Tetragonal Ge3STe2 from first principles

This crystal was modelled from Pb3STe2 (I4/mmm; itself made from PbTe by substitution) by replacing Pb by Zn, then replacing Zn by Ge.

PBEsol: plane-wave DFT (VASP), gave the structure
PET-OMAD-S: machine-learned potential, relaxed for itself

Computing times, on virtual CPUs of a shared server
Method | k-points | One run
PBEsol (VASP) | 10×10×10 | 3.8 min on 1 CPU
MS2 (VASP) | 10×10×10 | 12 min on 2 CPUs
PET-OMAD-S | n/a | under 1 s on 1 CPU
One run is the wall time to compute the 6-atom cell from scratch, at fixed geometry with those k-points, plus any analysis of its bands, orbitals and charges, which differs between methods.

A machine-learned potential finds that this structure, once disturbed, distorts and gains at least 59 meV per atom. The formation energy's elemental references include the S8 molecule.

data_Ge3STe2
_symmetry_space_group_name_H-M 'I4/mmm'
_symmetry_Int_Tables_number 139
_cell_length_a 4.068
_cell_length_b 4.068
_cell_length_c 17.127
_cell_angle_alpha 90
_cell_angle_beta 90
_cell_angle_gamma 90
loop_
_atom_site_label
_atom_site_fract_x
_atom_site_fract_y
_atom_site_fract_z
S1 0 0 0
Te1 0 0 0.3309
Ge1 0 0 0.5
Ge2 0 0 0.1535

The polar vibrations of monochalcogenides of Ge, Sn or Pb are sensitive to the pseudopotential, the basis and, with a narrow gap or none, the k-mesh. Under one functional, two programs can differ on them by tens of cm⁻¹, and even on whether the cell is stable, so a difference between methods needn't come from the functional. At 0 K, local-orbital LDA in the program CP2K finds it unstable, with imaginary vibration at the zone centre (down to 133i cm⁻¹).

Property | PBEsol | PET-OMAD-S
Formation energy (eV/atom) | −0.088 | −0.100
Volume per atom (Å³) | 23.62 | 23.59
Bulk modulus (GPa) | n/a | 54
Shear modulus (GPa) | n/a | 34
Debye temperature from elasticity (K) | n/a | 276
Highest TO phonon at Γ (cm⁻¹) | n/a | 157

It has no band gap in PBEsol.